Relaxed structures: Au2AgInSb

One point defect at a time was put into Au2AgInSb: Sb-on-In antisite; Ag-on-Sb antisite. The perfect cell has 30 atoms. Its lattice was held, and the atoms relaxed.

Au2AgInSb (P3m1), relaxed in r2SCAN:
{"group": "P3m1", "cell": {"a": 4.312, "c": 6.999}, "sites": [["Ag", "1a", 0, 0, 0.3862], ["Au", "1a", 0, 0, 0.7952], ["Au", "1c", "2/3", "1/3", 0.1999], ["In", "1c", "2/3", "1/3", 0.6089], ["Sb", "1b", "1/3", "2/3", 0.0099]]}

Au2AgInSb (P3m1), relaxed in PBEsol:
{"group": "P3m1", "cell": {"a": 4.279, "c": 6.915}, "sites": [["Ag", "1a", 0, 0, 0.3853], ["Au", "1a", 0, 0, 0.7973], ["Au", "1c", "2/3", "1/3", 0.1982], ["In", "1c", "2/3", "1/3", 0.6083], ["Sb", "1b", "1/3", "2/3", 0.0109]]}

A neutral Sb-on-In antisite in Au2AgInSb (P3m1), 30-atom cell, relaxed in r2SCAN:
{"group": "P31m", "cell": {"a": 7.469, "c": 13.997}, "sites": [["Ag", "3c", 0, 0.6645, 0.8082], ["Ag", "3c", 0, 0.6701, 0.3063], ["Au", "1a", 0, 0, 0.4039], ["Au", "1a", 0, 0, 0.9004], ["Au", "2b", "1/3", "2/3", 0.3955], ["Au", "2b", "1/3", "2/3", 0.9007], ["Au", "3c", 0, 0.6665, 0.102], ["Au", "3c", 0, 0.6669, 0.6022], ["In", "1a", 0, 0, 0.1959], ["In", "2b", "1/3", "2/3", 0.1931], ["In", "2b", "1/3", "2/3", 0.695], ["Sb", "1a", 0, 0, 0.6984], ["Sb", "3c", 0, 0.3333, 0.9972], ["Sb", "3c", 0, 0.3441, 0.4948]]}

A neutral Sb-on-In antisite in Au2AgInSb (P3m1), 30-atom cell, relaxed in PBEsol:
{"group": "P31m", "cell": {"a": 7.411, "c": 13.831}, "sites": [["Ag", "3c", 0, 0.6642, 0.8086], ["Ag", "3c", 0, 0.6693, 0.3067], ["Au", "1a", 0, 0, 0.4037], ["Au", "1a", 0, 0, 0.8999], ["Au", "2b", "1/3", "2/3", 0.3972], ["Au", "2b", "1/3", "2/3", 0.9024], ["Au", "3c", 0, 0.6659, 0.1009], ["Au", "3c", 0, 0.6667, 0.6013], ["In", "1a", 0, 0, 0.1956], ["In", "2b", "1/3", "2/3", 0.1938], ["In", "2b", "1/3", "2/3", 0.696], ["Sb", "1a", 0, 0, 0.6972], ["Sb", "3c", 0, 0.3319, 0.9964], ["Sb", "3c", 0, 0.3411, 0.4943]]}

A neutral Ag-on-Sb antisite in Au2AgInSb (P3m1), 30-atom cell, relaxed in r2SCAN:
{"group": "P31m", "cell": {"a": 7.469, "c": 13.997}, "sites": [["Ag", "1a", 0, 0, 0.9885], ["Ag", "3c", 0, 0.3155, 0.8119], ["Ag", "3c", 0, 0.3426, 0.3041], ["Au", "3c", 0, 0.3258, 0.0988], ["Au", "3c", 0, 0.3338, 0.6045], ["Au", "3c", 0, 0.6568, 0.9017], ["Au", "3c", 0, 0.6732, 0.3978], ["In", "3c", 0, 0.6624, 0.698], ["In", "3c", 0, 0.6696, 0.1918], ["Sb", "1a", 0, 0, 0.4985], ["Sb", "2b", "1/3", "2/3", 0.4957], ["Sb", "2b", "1/3", "2/3", 0.9977]]}

A neutral Ag-on-Sb antisite in Au2AgInSb (P3m1), 30-atom cell, relaxed in PBEsol:
{"group": "P31m", "cell": {"a": 7.411, "c": 13.831}, "sites": [["Ag", "1a", 0, 0, 0.9933], ["Ag", "3c", 0, 0.3269, 0.8128], ["Ag", "3c", 0, 0.3397, 0.3035], ["Au", "3c", 0, 0.3264, 0.0968], ["Au", "3c", 0, 0.3346, 0.604], ["Au", "3c", 0, 0.6664, 0.9041], ["Au", "3c", 0, 0.672, 0.3981], ["In", "3c", 0, 0.6655, 0.6994], ["In", "3c", 0, 0.6673, 0.1913], ["Sb", "1a", 0, 0, 0.4979], ["Sb", "2b", "1/3", "2/3", 0.4945], ["Sb", "2b", "1/3", "2/3", 0.995]]}
